Computed properties of BiSe3 (P4/mmm)

This crystal was built from AuTe3 (P4/mmm) by replacing Te by Se, then replacing Au by Bi.

VASP relaxed the cell in PBE+D3(BJ), with PBE PAW potentials (Se, Bi_d), a 500 eV cutoff, Gaussian smearing of 0.1 eV. A copy was also relaxed with LDA (GPAW).

Computing times, on virtual CPUs of a shared server
Method | k-points | One run
PBE+D3(BJ) (VASP) | 12×12×3 | not given
LDA (GPAW) | 12×12×3 | 70 s on 2 CPUs
r2SCAN+D3(BJ) (GPAW) | 12×12×3 | 2.5 min on 2 CPUs
One run is the wall time to compute the 4-atom cell from scratch, at fixed geometry with those k-points, plus any analysis of its bands, orbitals and charges, which differs between methods.

The density of states is a broadened average over interpolated bands, and can be 20% or more from the value at the Fermi level itself. PBE+D3(BJ): This metal's shear constants change too much with the k-mesh or smearing to give. The Fermi velocity is from interpolated bands, which at times puts it 10 to 20% too low.

The crystal is tetragonal, P4/mmm (No. 123), with a = 2.995 Å, c = 11.323 Å. Its sites are Se 2g (0, 0, 0.2642), 1b (0, 0, 1/2); Bi 1a (0, 0, 0).

Property | PBE+D3(BJ) | LDA
Formation energy (eV/atom) | 0.174 | 0.157
Volume per atom (Å³) | 25.39 | 24.59
Bulk modulus (GPa) | 65 | n/a
Density of states at E_F (states/eV per atom) | 0.64 | 0.62
Mean Fermi velocity (10⁵ m/s) | 8.9 | 9.1

It has no band gap in PBE+D3(BJ), and the states at the Fermi level are mainly Se p. With 17×17×4 k-points in place of 12×12×3, PBE+D3(BJ) gives a density of states at E_F of 0.57 states/eV per atom and a mean Fermi velocity of 11.0 × 10⁵ m/s.

In PBE+D3(BJ) it is unstable against its elements.